MgCd3Zn6S10 (Pm)

MgCd3Zn6S10 was built from Hg2Zn3S5 (R3m; itself made from ZnS by substitution) by replacing 75% of the Hg by Cd in an ordered pattern, then replacing Hg by Mg.

Method
The geometry is from HSE06 (VASP, 450 eV cutoff) under symmetry constraints. Values from r2SCAN (VASP) follow a separate relaxation.

Computing times, on virtual CPUs of a shared Intel Xeon server
Method | k-points | One run
HSE06 (VASP) | 4×3×1 | 8.2 min on 16 CPUs
r2SCAN (VASP) | 5×3×1 | 8.9 min on 2 CPUs
OFR2 (VASP) | 5×3×1 | 3.1 min on 2 CPUs
LAK (VASP) | 5×3×1 | 15 min on 2 CPUs
revPBE0 (VASP) | 3×2×1 | 3.7 min on 8 CPUs
One run is the wall time to compute the 20-atom cell from scratch, at fixed geometry with those k-points, plus any analysis of its bands, orbitals and charges, which differs between methods. Semilocal runs correct the energies, forces and stresses of HSE06 (VASP) for a coarse k-mesh, and a single run's time leaves them out.

The formation energy's elemental references include the S8 molecule. The HSE06 k-mesh is coarse, which can put its gap about 0.05 eV off.

Structure
The crystal is monoclinic (Pm). Its primitive cell in extended XYZ format, in Å:
20
Lattice="0 -3.942 0 -6.822 0 0.0013 2.2771 0 -16.2418" pbc="T T T"
S 0.002 0 -15.441
S -3.413 -1.971 -15.468
S -4.54 0 -12.357
S -1.138 -1.971 -12.36
S 1.135 -1.971 -8.807
S -2.264 0 -8.785
S -4.549 0 -5.754
S -1.133 -1.971 -5.67
S -0.067 0 -2.305
S -3.342 -1.971 -2.267
Zn 0.005 0 -13.096
Zn -3.411 -1.971 -13.114
Zn -5.696 -1.971 -6.466
Zn -2.259 0 -6.442
Zn 2.267 0 -16.198
Zn -1.13 -1.971 -16.172
Cd -4.538 0 -9.815
Cd -1.141 -1.971 -9.824
Cd -4.556 0 -3.221
Mg -1.128 -1.971 -3.207

Stability
At 0 K, the machine-learned potential PET-MAD-S 1.6+D3(BJ) finds no imaginary vibration in a supercell of 80 atoms.

Properties
Method | Band gap (eV) | Formation energy (eV/atom) | Volume per atom (Å³)
HSE06 | 2.71 | −0.918 | 21.84
r2SCAN | 2.11 | −0.963 | 21.53

In HSE06 the gap is direct; the valence edge is mainly S p; the conduction edge is mainly S s and Zn s. revPBE0 typically makes a semiconductor's gap 0.6 eV too wide. The hybrid revPBE0 in the program VASP disagrees on the band gap, giving 3.48 eV.